Relaxed structures: SmRh3B

In SmRh3B, every Rh atom was replaced by Co, Pd or Ir. Each began in the structure of SmRh3B, and the atoms and the lattice relaxed within its symmetry.

SmRh3B (Pm-3m), spin-polarized, relaxed in PBEsol (VASP):
{"group": "Pm-3m", "cell": {"a": 4.179}, "sites": [["B", "1b", 0.5, 0.5, 0.5], ["Rh", "3c", 0, 0.5, 0.5], ["Sm", "1a", 0, 0, 0]]}

SmRh3B (Pm-3m), spin-polarized, relaxed in r2SCAN (VASP):
{"group": "Pm-3m", "cell": {"a": 4.224}, "sites": [["B", "1b", 0.5, 0.5, 0.5], ["Rh", "3c", 0, 0.5, 0.5], ["Sm", "1a", 0, 0, 0]]}

SmPd3B (Pm-3m), spin-polarized, unstable to distortion according to a learned potential, relaxed in PBEsol (VASP):
{"group": "Pm-3m", "cell": {"a": 4.299}, "sites": [["B", "1b", 0.5, 0.5, 0.5], ["Pd", "3c", 0, 0.5, 0.5], ["Sm", "1a", 0, 0, 0]]}

SmPd3B (Pm-3m), spin-polarized, unstable to distortion according to a learned potential, relaxed in r2SCAN (VASP):
{"group": "Pm-3m", "cell": {"a": 4.347}, "sites": [["B", "1b", 0.5, 0.5, 0.5], ["Pd", "3c", 0, 0.5, 0.5], ["Sm", "1a", 0, 0, 0]]}

SmIr3B (Pm-3m), spin-polarized, relaxed in r2SCAN (VASP):
{"group": "Pm-3m", "cell": {"a": 4.238}, "sites": [["B", "1b", 0.5, 0.5, 0.5], ["Ir", "3c", 0, 0.5, 0.5], ["Sm", "1a", 0, 0, 0]]}

SmCo3B (Pm-3m), held on the lattice of SmRh3B, spin-polarized, relaxed in PBEsol (VASP):
{"group": "Pm-3m", "cell": {"a": 4.179}, "sites": [["B", "1b", 0.5, 0.5, 0.5], ["Co", "3c", 0, 0.5, 0.5], ["Sm", "1a", 0, 0, 0]]}

SmCo3B (Pm-3m), held on the lattice of SmRh3B, spin-polarized, relaxed in r2SCAN (VASP) (doubtful):
{"group": "Pm-3m", "cell": {"a": 4.224}, "sites": [["B", "1b", 0.5, 0.5, 0.5], ["Co", "3c", 0, 0.5, 0.5], ["Sm", "1a", 0, 0, 0]]}
